Orthorhombic Fe2CoNiB4 from first principles

Fe2CoNiB4 was modelled from FeCoB2 (Amm2; itself made from FeB by substitution) by making a 2 + 2 superlattice of Co and Ni (010) planes (on the ordered crystal's own axes).

VASP relaxed the cell in PBEsol, with PBE PAW potentials (B, Fe, Co, Ni), a 520 eV cutoff, Gaussian smearing of 0.1 eV. A copy was also relaxed with the machine-learned potential PET-OMat-S.

Computing times, on virtual CPUs of a shared server
Method | k-points | One run
PBEsol (VASP) | 12×6×5 | 9 min on 16 CPUs
PET-OMat-S | n/a | under 1 s on 1 CPU
One run is the wall time to compute the 16-atom cell from scratch, at fixed geometry with those k-points, plus any analysis of its bands, orbitals and charges, which differs between methods.

Bulk Fe2CoNiB4 (2 + 2 superlattice) was computed with parallel spins. At its relaxed geometry under PBEsol, one antiparallel start ends about 35 meV per magnetic atom higher, and no other order was tried.

The crystal is orthorhombic (Pmc21). Its primitive cell in POSCAR format:
Fe2CoNiB4
1.0
0 3.0056 0
0 0 5.654
7.2346 0 0
B Fe Ni Co
8 4 2 2
Direct
0.5 0.9955 0.4267
0.5 0.2545 0.9267
0.5 0.5044 0.4275
0.5 0.7456 0.9275
0 0.9988 0.5707
0 0.2512 0.0707
0 0.5013 0.5757
0 0.7487 0.0757
0.5 0.9984 0.1384
0.5 0.2516 0.6384
0.5 0.5018 0.141
0.5 0.7482 0.641
0 0.9992 0.857
0 0.2508 0.357
0 0.5007 0.863
0 0.7493 0.363

At 0 K, PET-OMat-S finds no imaginary vibration in a supercell of 32 atoms.

Property | Method and value
Formation energy (eV/atom) | PBEsol gives −0.437, PET-OMat-S gives −0.338
Spin moment per atom (μB) | PBEsol gives 0.15
Volume per atom (Å³) | PBEsol gives 7.68, PET-OMat-S gives 7.90
Bulk modulus (GPa) | PET-OMat-S gives 270

It has no band gap in PBEsol, and the states at the Fermi level are mainly Fe d.